Relaxed structures: AgCuAu2Sn2

Biaxial strain was applied to AgCuAu2Sn2 in the (001) plane. Positive strain is tensile. Indices refer to the conventional cell of the ordered crystal (Cmcm). On the tetragonal axes of the simpler crystal in which Cu and Ag aren't told apart, (001) is of the type {110}. The atoms and the rest of the lattice relaxed, so that the only stress is the imposed one.

AgCuAu2Sn2 (Cmcm), relaxed in RPBE (GPAW):
{"group": "Cmcm", "cell": {"a": 13.668, "b": 6.016, "c": 6.019}, "sites": [["Ag", "4a", 0, 0, 0], ["Au", "8g", 0.1362, 0.2725, 0.75], ["Cu", "4b", 0, 0.5, 0], ["Sn", "8g", 0.1596, 0.2516, 0.25]]}

AgCuAu2Sn2 (Cmcm), relaxed in r2SCAN (VASP):
{"group": "Cmcm", "cell": {"a": 13.328, "b": 5.878, "c": 5.887}, "sites": [["Ag", "4a", 0, 0, 0], ["Au", "8g", 0.136, 0.2729, 0.75], ["Cu", "4b", 0, 0.5, 0], ["Sn", "8g", 0.1597, 0.2516, 0.25]]}

AgCuAu2Sn2 (Cmcm), relaxed in PBEsol (SIESTA):
{"group": "Cmcm", "cell": {"a": 13.498, "b": 5.782, "c": 5.781}, "sites": [["Ag", "4a", 0, 0, 0], ["Au", "8g", 0.133, 0.2734, 0.25], ["Cu", "4b", 0, 0.5, 0], ["Sn", "8g", 0.1632, 0.2442, 0.75]]}

AgCuAu2Sn2 (Cmcm), -1.2% biaxial strain in the (001) plane, relaxed in PBE (VASP):
{"group": "Cmcm", "cell": {"a": 13.383, "b": 5.865, "c": 6.023}, "sites": [["Ag", "4a", 0, 0, 0], ["Au", "8g", 0.1352, 0.2714, 0.75], ["Cu", "4b", 0, 0.5, 0], ["Sn", "8g", 0.1594, 0.2493, 0.25]]}

AgCuAu2Sn2 (Cmcm), -1.2% biaxial strain in the (001) plane, relaxed in r2SCAN (VASP):
{"group": "Cmcm", "cell": {"a": 13.168, "b": 5.808, "c": 5.963}, "sites": [["Ag", "4a", 0, 0, 0], ["Au", "8g", 0.1361, 0.2712, 0.75], ["Cu", "4b", 0, 0.5, 0], ["Sn", "8g", 0.1587, 0.2511, 0.25]]}

AgCuAu2Sn2 (Cmcm), -1.2% biaxial strain in the (001) plane, relaxed in PBEsol (SIESTA):
{"group": "Cmcm", "cell": {"a": 13.338, "b": 5.714, "c": 5.851}, "sites": [["Ag", "4a", 0, 0, 0], ["Au", "8g", 0.1333, 0.2718, 0.75], ["Cu", "4b", 0, 0.5, 0], ["Sn", "8g", 0.162, 0.2446, 0.25]]}

AgCuAu2Sn2 (Cmcm), +1.2% biaxial strain in the (001) plane, relaxed in PBE (VASP):
{"group": "Cmcm", "cell": {"a": 13.708, "b": 6.008, "c": 5.862}, "sites": [["Ag", "4a", 0, 0, 0], ["Au", "8g", 0.1344, 0.2756, 0.25], ["Cu", "4b", 0, 0.5, 0], ["Sn", "8g", 0.1622, 0.2494, 0.75]]}

AgCuAu2Sn2 (Cmcm), +1.2% biaxial strain in the (001) plane, relaxed in r2SCAN (VASP):
{"group": "Cmcm", "cell": {"a": 13.488, "b": 5.949, "c": 5.803}, "sites": [["Ag", "4a", 0, 0, 0], ["Au", "8g", 0.1357, 0.2752, 0.25], ["Cu", "4b", 0, 0.5, 0], ["Sn", "8g", 0.1612, 0.252, 0.75]]}

AgCuAu2Sn2 (Cmcm), +1.2% biaxial strain in the (001) plane, relaxed in PBEsol (SIESTA):
{"group": "Cmcm", "cell": {"a": 13.662, "b": 5.853, "c": 5.718}, "sites": [["Ag", "4a", 0, 0, 0], ["Au", "8g", 0.1323, 0.2752, 0.25], ["Cu", "4b", 0, 0.5, 0], ["Sn", "8g", 0.1646, 0.2441, 0.75]]}

AgCuAu2Sn2 (Cmcm), +2.4% biaxial strain in the (001) plane, relaxed in PBE (VASP):
{"group": "Cmcm", "cell": {"a": 13.87, "b": 6.079, "c": 5.785}, "sites": [["Ag", "4a", 0, 0, 0], ["Au", "8g", 0.1332, 0.2787, 0.25], ["Cu", "4b", 0, 0.5, 0], ["Sn", "8g", 0.1642, 0.2484, 0.75]]}

AgCuAu2Sn2 (Cmcm), +2.4% biaxial strain in the (001) plane, relaxed in RPBE (GPAW):
{"group": "Cmcm", "cell": {"a": 14.003, "b": 6.155, "c": 5.855}, "sites": [["Ag", "4a", 0, 0, 0], ["Au", "8g", 0.1347, 0.2779, 0.25], ["Cu", "4b", 0, 0.5, 0], ["Sn", "8g", 0.1633, 0.2506, 0.75]]}

AgCuAu2Sn2 (Cmcm), +2.4% biaxial strain in the (001) plane, relaxed in r2SCAN (VASP):
{"group": "Cmcm", "cell": {"a": 13.647, "b": 6.02, "c": 5.73}, "sites": [["Ag", "4a", 0, 0, 0], ["Au", "8g", 0.1349, 0.2779, 0.25], ["Cu", "4b", 0, 0.5, 0], ["Sn", "8g", 0.1628, 0.2517, 0.75]]}

AgCuAu2Sn2 (Cmcm), +2.4% biaxial strain in the (001) plane, relaxed in PBEsol (SIESTA):
{"group": "Cmcm", "cell": {"a": 13.824, "b": 5.922, "c": 5.652}, "sites": [["Ag", "4a", 0, 0, 0], ["Au", "8g", 0.1313, 0.2779, 0.25], ["Cu", "4b", 0, 0.5, 0], ["Sn", "8g", 0.1664, 0.2428, 0.75]]}

AgCuAu2Sn2 (Cmcm), +2.4% biaxial strain in the (001) plane, other dimensions held, relaxed in PBE (VASP):
{"group": "Cmcm", "cell": {"a": 13.87, "b": 6.079, "c": 5.945}, "sites": [["Ag", "4a", 0, 0, 0], ["Au", "8g", 0.1332, 0.2771, 0.25], ["Cu", "4b", 0, 0.5, 0], ["Sn", "8g", 0.1625, 0.2509, 0.75]]}

AgCuAu2Sn2 (Cmcm), +2.4% biaxial strain in the (001) plane, other dimensions held, relaxed in r2SCAN (VASP):
{"group": "Cmcm", "cell": {"a": 13.647, "b": 6.02, "c": 5.887}, "sites": [["Ag", "4a", 0, 0, 0], ["Au", "8g", 0.1348, 0.2767, 0.25], ["Cu", "4b", 0, 0.5, 0], ["Sn", "8g", 0.1615, 0.2536, 0.75]]}

AgCuAu2Sn2 (Cmcm), +2.4% biaxial strain in the (001) plane, other dimensions held, relaxed in PBEsol (SIESTA):
{"group": "Cmcm", "cell": {"a": 13.824, "b": 5.922, "c": 5.779}, "sites": [["Ag", "4a", 0, 0, 0], ["Au", "8g", 0.131, 0.2764, 0.25], ["Cu", "4b", 0, 0.5, 0], ["Sn", "8g", 0.1653, 0.2451, 0.75]]}
